Relaxed structures: CoNiB

In CoNiB, every Ni atom was replaced by Fe, Pd or Pt. Each began in the structure of CoNiB, and the atoms and the lattice relaxed within its symmetry.

CoPtB (Ima2), spin-polarized, unstable to distortion according to a learned potential, relaxed in PBEsol:
{"group": "Ima2", "cell": {"a": 4.479, "b": 5.305, "c": 5.233}, "sites": [["B", "4a", 0, 0, 0.2645], ["Co", "4b", 0.25, 0.645, 0.0503], ["Pt", "4b", 0.25, 0.1501, 0.9352]]}

CoPdB (Ima2), held on the lattice of CoNiB, relaxed in PBEsol:
{"group": "Ima2", "cell": {"a": 4.159, "b": 4.917, "c": 4.922}, "sites": [["B", "4a", 0, 0, 0.2632], ["Co", "4b", 0.25, 0.6706, 0.075], ["Pd", "4b", 0.25, 0.16, 0.9118]]}
